Relaxed structures: Zr2AuAg

In Zr2AuAg, every Ag atom was replaced by Zn or Cd. Each began in the structure of Zr2AuAg, and the atoms and the lattice relaxed within its symmetry.

Zr2AuAg (P4mm), relaxed in AM05 (VASP):
{"group": "P4mm", "cell": {"a": 3.474, "c": 6.402}, "sites": [["Ag", "1a", 0, 0, 0.5319], ["Au", "1b", 0.5, 0.5, 0.7704], ["Zr", "1a", 0, 0, 0.9984], ["Zr", "1b", 0.5, 0.5, 0.2932]]}

Zr2AuAg (P4mm), relaxed in TM (VASP):
{"group": "P4mm", "cell": {"a": 3.484, "c": 6.457}, "sites": [["Ag", "1a", 0, 0, 0.5338], ["Au", "1b", 0.5, 0.5, 0.7683], ["Zr", "1a", 0, 0, 0.9986], ["Zr", "1b", 0.5, 0.5, 0.2932]]}

Zr2AuAg (P4mm), relaxed in WC (SIESTA):
{"group": "P4mm", "cell": {"a": 3.47, "c": 6.449}, "sites": [["Ag", "1a", 0, 0, 0.5312], ["Au", "1b", 0.5, 0.5, 0.7707], ["Zr", "1a", 0, 0, 0.9994], ["Zr", "1b", 0.5, 0.5, 0.2926]]}

Zr2AuZn (P4mm), relaxed in PBEsol (our DFT code):
{"group": "P4mm", "cell": {"a": 3.417, "c": 6.436}, "sites": [["Au", "1b", 0.5, 0.5, 0.7557], ["Zn", "1a", 0, 0, 0.5386], ["Zr", "1a", 0, 0, 0.0007], ["Zr", "1b", 0.5, 0.5, 0.299]]}

Zr2AuZn (P4mm), relaxed in AM05 (VASP):
{"group": "P4mm", "cell": {"a": 3.413, "c": 6.449}, "sites": [["Au", "1b", 0.5, 0.5, 0.7557], ["Zn", "1a", 0, 0, 0.5391], ["Zr", "1a", 0, 0, 0.0005], ["Zr", "1b", 0.5, 0.5, 0.2987]]}

Zr2AuZn (P4mm), relaxed in WC (SIESTA):
{"group": "P4mm", "cell": {"a": 3.403, "c": 6.483}, "sites": [["Au", "1b", 0.5, 0.5, 0.7548], ["Zn", "1a", 0, 0, 0.5395], ["Zr", "1a", 0, 0, 0.0015], ["Zr", "1b", 0.5, 0.5, 0.2982]]}

Zr2AuCd (P4mm), relaxed in PBEsol (our DFT code):
{"group": "P4mm", "cell": {"a": 3.49, "c": 6.603}, "sites": [["Au", "1b", 0.5, 0.5, 0.7718], ["Cd", "1a", 0, 0, 0.5376], ["Zr", "1a", 0, 0, 0.001], ["Zr", "1b", 0.5, 0.5, 0.2835]]}

Zr2AuCd (P4mm), relaxed in AM05 (VASP):
{"group": "P4mm", "cell": {"a": 3.488, "c": 6.623}, "sites": [["Au", "1b", 0.5, 0.5, 0.7725], ["Cd", "1a", 0, 0, 0.5378], ["Zr", "1a", 0, 0, 0.0008], ["Zr", "1b", 0.5, 0.5, 0.2828]]}

Zr2AuCd (P4mm), relaxed in TM (VASP):
{"group": "P4mm", "cell": {"a": 3.491, "c": 6.691}, "sites": [["Au", "1b", 0.5, 0.5, 0.77], ["Cd", "1a", 0, 0, 0.5398], ["Zr", "1a", 0, 0, 0.0009], ["Zr", "1b", 0.5, 0.5, 0.2831]]}

Zr2AuCd (P4mm), relaxed in WC (SIESTA):
{"group": "P4mm", "cell": {"a": 3.475, "c": 6.679}, "sites": [["Au", "1b", 0.5, 0.5, 0.7723], ["Cd", "1a", 0, 0, 0.538], ["Zr", "1a", 0, 0, 0.0015], ["Zr", "1b", 0.5, 0.5, 0.2822]]}
